Mn6ZnGeN2 (P4/mmm)

The starting structure is a calculated one, made by putting other elements into a structure from the Materials Project or the Crystallography Open Database and relaxing it with the learned potential PET-OMat.

We optimised the atoms and lattice with plane-wave PBEsol in VASP, keeping the symmetry. We then ran the hybrid HSE06 (VASP) on the result.

Computing times, on virtual CPUs of a shared Intel Xeon server
Method | k-points | One run
PBEsol (VASP) | 9×9×5 | not given
MS1 (VASP) | 9×9×5 | not given
r2SCAN (VASP) | 9×9×5 | not given
HSE06 (VASP) | 5×5×3 | not given
PBEsol+DMFT (w2dynamics) | 12×12×6 | 18 min on 8 CPUs
One run is the wall time to compute the 10-atom cell from scratch, at fixed geometry with those k-points, plus any analysis of its bands, orbitals and charges, which differs between methods. DMFT's k-points and times are for primitive cells, which can have fewer atoms, and one run covers its bands and all the iterations of its loop.

The formation energy's elemental references include antiferromagnetic fcc Mn. The anisotropy is the energy with the spins across an axis, as a mean over such directions, less that with them along it. Here that axis is the crystal's main axis of symmetry. It is the spin-orbit part alone, with no dipolar or shape energy, for a perfectly ordered crystal at 0 K, from the magnetic force theorem on a finer k-mesh than the one listed (in the first method, 17×17×9). In tests on 17 metals, PBEsol gave the measured sign for 16, but came within a factor of two for only 10. The spins were started parallel, and another order may lie lower.

The crystal is tetragonal (P4/mmm). Its primitive cell in extended XYZ format, in Å:
10
Lattice="3.7227 0 0 0 3.7227 0 0 0 7.4567" pbc="T T T"
N 0 0 1.845
N 0 0 5.611
Mn 0 0 0
Mn 0 0 3.728
Mn 0 1.861 1.927
Mn 0 1.861 5.53
Mn 1.861 0 1.927
Mn 1.861 0 5.53
Zn 1.861 1.861 0
Ge 1.861 1.861 3.728

At 0 K, the machine-learned potential MACE-MPA-0 finds no imaginary vibration in a supercell of 40 atoms.

Property | Method and value
Formation energy (eV/atom) | PBEsol gives −0.363
Spin moment per atom (μB) | PBEsol gives 0.58, HSE06 gives 0.77
Volume per atom (Å³) | PBEsol gives 10.33
Magnetocrystalline anisotropy (positive for an easy axis), in meV/atom | PBEsol gives −0.041

It has no band gap in PBEsol, and the states at the Fermi level are mainly Mn d. r2SCAN in the program VASP disagrees on the spin moment per atom, giving 2.02 μB. The machine-learned potential MACE-MPA-0 disagrees on the volume per atom, giving 11.12 Å³. Dynamical mean-field theory (PBEsol+DMFT in w2dynamics; U = 6.8 eV and J = 0.76 eV on Mn d; a static U of 6 eV on N p) describes the paramagnet at 600 K. Such results depend on U and J, and some true Mott insulators stay metals. The paramagnet is a metal whose carriers scatter off the localised d electrons of Mn, so no mass enhancement is given. It has unscreened d moments of up to 1.9 μB.